Relaxed structures: BaYMnS4

One point defect at a time was put into BaYMnS4: Y-on-Mn antisite; Mn-on-Y antisite. The perfect cell has 28 atoms. Its lattice was held, and the atoms relaxed.

BaYMnS4 (P21/m), spin-polarized, relaxed in r2SCAN:
{"group": "P2_1/m", "cell": {"a": 6.624, "b": 6.291, "c": 8.56, "beta": 107.88}, "sites": [["Ba", "2e", 0.2402, 0.25, 0.4389], ["Mn", "2e", 0.2691, 0.75, 0.175], ["S", "2e", 0.058, 0.75, 0.9125], ["S", "2e", 0.072, 0.75, 0.3539], ["S", "4f", 0.4874, 0.5068, 0.7832], ["Y", "2e", 0.2593, 0.25, 0.9423]]}

A neutral Y-on-Mn antisite in BaYMnS4 (P21/m), 28-atom cell, spin-polarized, relaxed in r2SCAN:
28
Lattice="6.6236 6.2913 0.0059 6.6236 -6.2913 0.0059 -3.9884 0 -8.1501" pbc="T T T"
Y 0.651 1.36 -7.62
Y 7.275 1.785 -7.614
S 2.225 4.718 -7.472
S 1.233 -1.573 -6.95
Mn 3.9 -4.578 -6.785
Mn 3.9 1.432 -6.785
S 5.549 -3.1 -6.428
S 5.549 -0.045 -6.428
S -1.337 0.049 -6.289
S 5.287 3.097 -6.283
S 2.184 1.577 -5.325
S 8.808 1.568 -5.32
Ba 3.144 -1.573 -4.554
Ba 3.145 4.718 -4.585
Ba 6.289 -4.739 -3.581
Ba 6.289 1.594 -3.581
S 7.04 -1.573 -3.389
S 0.599 -1.573 -2.844
S 3.596 -3.306 -1.777
S 10.618 0.057 -1.78
S 3.596 0.16 -1.777
S 3.995 3.088 -1.786
Mn 5.456 4.718 -1.424
Y 5.528 -1.573 -1.332
S 7.086 -3.854 -0.676
S 7.086 0.709 -0.676
Y 8.894 -1.573 -0.455
Y 2.042 -1.573 -0.42

A neutral Y-on-Mn antisite in BaYMnS4 (P21/m), 28-atom cell, spin-polarized, relaxed in PBEsol:
28
Lattice="6.4528 6.1067 -0.014 6.4528 -6.1067 -0.014 -3.8612 0 -8.0335" pbc="T T T"
Y 0.696 1.369 -7.53
Y 7.149 1.685 -7.544
S 2.075 4.58 -7.357
S 1.378 -1.527 -6.873
Mn 3.829 -4.453 -6.713
Mn 3.829 1.4 -6.713
S 5.433 -3 -6.291
S 5.433 -0.053 -6.291
S -1.252 0.006 -6.229
S 5.201 3.047 -6.243
S 2.186 1.534 -5.222
S 8.639 1.519 -5.236
Ba 3.131 -1.527 -4.467
Ba 3.104 4.58 -4.518
Ba 6.096 -4.618 -3.579
Ba 6.096 1.565 -3.579
S 6.826 -1.527 -3.441
S 0.526 -1.527 -2.835
S 3.475 -3.235 -1.779
S 10.308 0.073 -1.789
S 3.475 0.182 -1.779
S 3.855 2.981 -1.775
Y 5.394 -1.527 -1.351
Mn 5.287 4.58 -1.412
S 6.949 -3.824 -0.73
S 6.949 0.771 -0.73
Y 1.926 -1.527 -0.439
Y 8.627 -1.527 -0.413

A neutral Mn-on-Y antisite in BaYMnS4 (P21/m), 28-atom cell, spin-polarized, relaxed in r2SCAN:
28
Lattice="6.6236 6.2913 0.0059 6.6236 -6.2913 0.0059 -3.9884 0 -8.1501" pbc="T T T"
S 2.644 4.718 -7.769
Y 0.715 1.254 -7.574
Y 7.339 1.891 -7.568
S 1.766 -1.573 -7.376
Mn 3.997 -4.795 -6.731
Mn 3.997 1.65 -6.731
S 5.477 -3.132 -6.45
S 5.477 -0.014 -6.45
S -1.162 -0.028 -6.062
S 5.461 3.174 -6.056
S 8.828 1.511 -5.271
S 2.204 1.634 -5.277
Ba 3.12 -1.573 -4.647
Ba 3.063 4.718 -4.575
Ba 6.211 -4.642 -3.517
Ba 6.211 1.497 -3.517
S 0.411 -1.573 -2.963
S 6.992 -1.573 -2.939
S 3.609 -3.19 -1.771
S 3.609 0.045 -1.771
S 3.897 3.116 -1.655
S 10.52 0.03 -1.649
Mn 5.186 -1.573 -1.467
Mn 5.396 4.718 -1.418
Mn 1.925 -1.573 -1.025
S 7.178 -4.277 -0.628
S 7.178 1.131 -0.628
Y 8.375 -1.573 -0.451

A neutral Mn-on-Y antisite in BaYMnS4 (P21/m), 28-atom cell, spin-polarized, relaxed in PBEsol:
28
Lattice="6.4528 6.1067 -0.014 6.4528 -6.1067 -0.014 -3.8612 0 -8.0335" pbc="T T T"
S 2.509 4.58 -7.608
Y 0.74 1.276 -7.515
Y 7.193 1.777 -7.529
S 1.749 -1.527 -7.298
Mn 3.91 -4.646 -6.652
Mn 3.91 1.593 -6.652
S 5.375 -3.018 -6.349
S 5.375 -0.035 -6.349
S 5.353 3.123 -6.06
S -1.099 -0.069 -6.046
S 8.653 1.495 -5.195
S 2.2 1.558 -5.181
Ba 3.08 -1.527 -4.571
Ba 2.999 4.58 -4.515
Ba 6.027 -4.531 -3.506
Ba 6.027 1.478 -3.506
S 0.432 -1.527 -2.904
S 6.779 -1.527 -2.939
S 3.496 -3.103 -1.752
S 3.496 0.05 -1.752
S 10.221 0.064 -1.693
S 3.768 2.99 -1.679
Mn 5.055 -1.527 -1.447
Mn 5.244 4.58 -1.419
Mn 1.848 -1.527 -0.933
S 7.056 -4.199 -0.67
S 7.056 1.146 -0.67
Y 8.173 -1.527 -0.472
